Relaxed structures: Fe2Ir5Rh5

One point defect at a time was put into Fe2Ir5Rh5: Ir-on-Rh antisite (next to 2 Fe, 8 Ir and 2 Rh); Ir vacancy (next to 3 Fe, 3 Ir and 6 Rh). The perfect cell has 36 atoms. Its lattice was held, and the atoms relaxed.

Fe2Ir5Rh5 (P-1), spin-polarized, not the ground state, relaxed in PBEsol:
{"group": "P-1", "cell": {"a": 4.612, "b": 4.614, "c": 8.838, "alpha": 94.63, "beta": 95.22, "gamma": 119.96}, "sites": [["Fe", "2i", 0.0849, 0.4176, 0.2502], ["Ir", "1h", 0.5, 0.5, 0.5], ["Ir", "2i", 0.2533, 0.2525, 0.7498], ["Ir", "2i", 0.3283, 0.6617, 0.9983], ["Rh", "1a", 0, 0, 0], ["Rh", "2i", 0.162, 0.8289, 0.4997], ["Rh", "2i", 0.4164, 0.0838, 0.2501]]}

A neutral Ir-on-Rh antisite (next to 2 Fe, 8 Ir and 2 Rh) in Fe2Ir5Rh5 (P-1), 36-atom cell, spin-polarized, not the ground state, relaxed in PBEsol:
{"group": "P-1", "cell": {"a": 7.988, "b": 7.992, "c": 9.59, "alpha": 73.94, "beta": 65.74, "gamma": 60.04}, "sites": [["Fe", "2i", 0.0001, 0.5825, 0.7499], ["Fe", "2i", 0.3327, 0.9159, 0.7504], ["Fe", "2i", 0.3339, 0.7504, 0.2504], ["Ir", "1a", 0, 0, 0], ["Ir", "1g", 0, 0.5, 0.5], ["Ir", "2i", 0.0002, 0.7483, 0.2502], ["Ir", "2i", 0.0024, 0.6638, 0.9981], ["Ir", "2i", 0.331, 0.6695, 0.0016], ["Ir", "2i", 0.3331, 0.8335, 0.5001], ["Ir", "2i", 0.3335, 0.5847, 0.7494], ["Ir", "2i", 0.334, 0.0814, 0.2501], ["Ir", "2i", 0.3352, 0.9973, 0.9982], ["Rh", "2i", 0.0004, 0.9168, 0.7499], ["Rh", "2i", 0.0015, 0.8303, 0.4997], ["Rh", "2i", 0.3317, 0.5029, 0.5004], ["Rh", "2i", 0.3329, 0.4168, 0.25], ["Rh", "2i", 0.3334, 0.3333, 0.9999], ["Rh", "2i", 0.3342, 0.2501, 0.7496], ["Rh", "2i", 0.335, 0.1638, 0.4993]]}

A neutral Ir vacancy (next to 3 Fe, 3 Ir and 6 Rh) in Fe2Ir5Rh5 (P-1), 36-atom cell, spin-polarized, not the ground state, relaxed in PBEsol:
35
Lattice="-6.9169 3.9959 0.0048 -6.9197 -3.9988 0.0042 3.8138 -1.2869 8.7044" pbc="T T T"
Ir -9.217 -2.649 0.014
Rh -4.6 0.021 0.011
Ir -6.888 1.352 0.012
Fe -3.075 -2.651 2.181
Fe -7.709 -2.649 2.152
Ir -10.018 -1.328 2.188
Ir -5.4 -1.335 2.182
Ir -0.792 -1.326 2.178
Rh -12.311 -0.002 2.168
Rh -7.703 0.016 2.182
Rh -3.078 0.022 2.197
Fe -5.395 1.356 2.207
Ir -6.177 -2.653 4.334
Rh -3.867 -3.957 4.372
Ir -1.544 -2.62 4.367
Rh -8.476 -1.341 4.361
Rh -3.866 -1.323 4.366
Rh 0.741 -1.313 4.368
Rh -6.153 0.027 4.372
Rh -1.517 0.042 4.389
Ir -3.864 1.356 4.372
Ir -2.319 -3.952 6.523
Fe -4.644 -2.643 6.527
Rh -6.938 -1.382 6.527
Rh -2.291 -1.284 6.53
Rh 2.251 -1.278 6.534
Ir -4.626 0.043 6.538
Fe -6.939 1.332 6.532
Fe -2.327 1.36 6.535
Ir -0.785 -3.937 8.706
Ir -3.103 -2.629 8.68
Ir 1.491 -2.616 8.678
Rh -10.025 -1.285 8.696
Rh -5.421 -1.302 8.696
Ir -0.8 1.35 8.681
